Hf2MoWFe8 (P3m1)

Hf2MoWFe8 was derived from HfWFe4 (P63mc; itself made from TaCr2 by substitution) by replacing 50% of the W by Mo in an ordered pattern.

PBEsol: plane-wave DFT, gave the structure
PET-OMat-S: machine-learned potential, relaxed for itself
r2SCAN: meta-GGA DFT, at the PBEsol geometry

Computing times, on virtual CPUs of a shared Intel Xeon (Granite Rapids) server
Method | k-points | One run
PBEsol | 8×8×4 | 1.9 min on 8 CPUs
r2SCAN | 8×8×4 | 5.8 min on 2 CPUs
PET-OMat-S | n/a | under 1 s on 1 CPU
One run is the wall time to compute the 12-atom cell from scratch, at fixed geometry with those k-points, plus any analysis of its bands, orbitals and charges, which differs between methods.

The density of states is a broadened average over interpolated bands, and can be 20% or more from the value at the Fermi level itself. Bulk Hf2MoWFe8 was computed with parallel spins. At its relaxed geometry under PBEsol, one antiparallel start ends within 15 meV per magnetic atom, so the true order is left open.

Property | Method and value
Formation energy (eV/atom) | PET-OMat-S gives −0.116
Spin moment per atom (μB) | r2SCAN gives 1.40
Volume per atom (Å³) | PET-OMat-S gives 12.99
Bulk modulus (GPa) | PET-OMat-S gives 139
Density of states within 0.4 eV of E_F (states/eV per atom) | r2SCAN gives 0.92

At 0 K, PET-OMat-S finds no imaginary vibration in a supercell of 48 atoms.

{"space_group": "P3m1 (No. 156)", "abc_angstrom": [4.706, 4.706, 7.786], "angles": [90, 90, 120], "sites": [["Fe", "3d", 0.1708, 0.3415, 0.7484], ["Fe", "3d", 0.3412, 0.1706, 0.2473], ["Fe", "1a", 0, 0, 0.9972], ["Fe", "1a", 0, 0, 0.4977], ["Hf", "1b", 0.3333, 0.6667, 0.4379], ["Hf", "1c", 0.6667, 0.3333, 0.9362], ["Mo", "1c", 0.6667, 0.3333, 0.5725], ["W", "1b", 0.3333, 0.6667, 0.0713]]}